Relaxed structures: NaBiO2

In NaBiO2, every Na atom was replaced by Li, K, Cu or Rb. Each began in the structure of NaBiO2, and the atoms and the lattice relaxed within its symmetry.

NaBiO2 (R-3m), unstable to distortion according to a learned potential, relaxed in PBE (Quantum ESPRESSO):
{"group": "R-3m", "cell": {"a": 3.543, "c": 17.219}, "sites": [["Bi", "3b", 0, 0, 0.5], ["Na", "3a", 0, 0, 0], ["O", "6c", 0, 0, 0.2437]]}

NaBiO2 (R-3m), unstable to distortion according to a learned potential, relaxed in WC (SIESTA):
{"group": "R-3m", "cell": {"a": 3.524, "c": 17.038}, "sites": [["Bi", "3b", 0, 0, 0.5], ["Na", "3a", 0, 0, 0], ["O", "6c", 0, 0, 0.2451]]}

LiBiO2 (R-3m), unstable to distortion according to a learned potential, relaxed in WC (SIESTA):
{"group": "R-3m", "cell": {"a": 3.454, "c": 15.697}, "sites": [["Bi", "3b", 0, 0, 0.5], ["Li", "3a", 0, 0, 0], ["O", "6c", 0, 0, 0.2543]]}

KBiO2 (R-3m), unstable to distortion according to a learned potential, relaxed in WC (SIESTA):
{"group": "R-3m", "cell": {"a": 3.597, "c": 18.607}, "sites": [["Bi", "3b", 0, 0, 0.5], ["K", "3a", 0, 0, 0], ["O", "6c", 0, 0, 0.2363]]}

CuBiO2 (R-3m), unstable to distortion according to a learned potential, relaxed in r2SCAN (VASP):
{"group": "R-3m", "cell": {"a": 3.548, "c": 14.563}, "sites": [["Bi", "3b", 0, 0, 0.5], ["Cu", "3a", 0, 0, 0], ["O", "6c", 0, 0, 0.2566]]}

CuBiO2 (R-3m), unstable to distortion according to a learned potential, relaxed in WC (SIESTA):
{"group": "R-3m", "cell": {"a": 3.551, "c": 14.371}, "sites": [["Bi", "3b", 0, 0, 0.5], ["Cu", "3a", 0, 0, 0], ["O", "6c", 0, 0, 0.2603]]}

RbBiO2 (R-3m), unstable to distortion according to a learned potential, relaxed in WC (SIESTA):
{"group": "R-3m", "cell": {"a": 3.633, "c": 19.375}, "sites": [["Bi", "3b", 0, 0, 0.5], ["O", "6c", 0, 0, 0.2326], ["Rb", "3a", 0, 0, 0]]}

CuBiO2 (R-3m), held on the lattice of NaBiO2, relaxed in PBE (Quantum ESPRESSO):
{"group": "R-3m", "cell": {"a": 3.543, "c": 17.219}, "sites": [["Bi", "3b", 0, 0, 0.5], ["Cu", "3a", 0, 0, 0], ["O", "6c", 0, 0, 0.2481]]}

CuBiO2 (R-3m), held on the lattice of NaBiO2, relaxed in r2SCAN (VASP):
{"group": "R-3m", "cell": {"a": 3.513, "c": 16.834}, "sites": [["Bi", "3b", 0, 0, 0.5], ["Cu", "3a", 0, 0, 0], ["O", "6c", 0, 0, 0.2493]]}

CuBiO2 (R-3m), held on the lattice of NaBiO2, relaxed in WC (SIESTA):
{"group": "R-3m", "cell": {"a": 3.524, "c": 17.039}, "sites": [["Bi", "3b", 0, 0, 0.5], ["Cu", "3a", 0, 0, 0], ["O", "6c", 0, 0, 0.2513]]}
